Relaxed structures: Ti2AlC

In Ti2AlC, one C atom in 8 was replaced by B or P. All runs used one cell of 32 atoms, in which the atoms and the lattice relaxed.

B substituting for C in Ti2AlC (P63/mmc), 1 in 8, relaxed in PBEsol (VASP):
{"group": "P-3m1", "cell": {"a": 6.096, "c": 13.673}, "sites": [["Al", "2d", "1/3", "2/3", 0.2519], ["Al", "6i", 0.1676, 0.3352, 0.7495], ["B", "1a", 0, 0, 0], ["C", "1b", 0, 0, 0.5], ["C", "3e", 0, 0.5, 0], ["C", "3f", 0, 0.5, 0.5], ["Ti", "2d", "1/3", "2/3", 0.5828], ["Ti", "2d", "1/3", "2/3", 0.917], ["Ti", "6i", 0.1666, 0.3332, 0.4169], ["Ti", "6i", 0.1705, 0.341, 0.0849]]}

P substituting for C in Ti2AlC (P63/mmc), 1 in 8, relaxed in PBEsol (VASP):
{"group": "P-3m1", "cell": {"a": 6.155, "c": 13.648}, "sites": [["Al", "2d", "1/3", "2/3", 0.2561], ["Al", "6i", 0.1687, 0.3375, 0.7486], ["C", "1b", 0, 0, 0.5], ["C", "3e", 0, 0.5, 0], ["C", "3f", 0, 0.5, 0.5], ["P", "1a", 0, 0, 0], ["Ti", "2d", "1/3", "2/3", 0.5821], ["Ti", "2d", "1/3", "2/3", 0.9165], ["Ti", "6i", 0.1664, 0.3328, 0.4173], ["Ti", "6i", 0.1792, 0.3584, 0.0892]]}
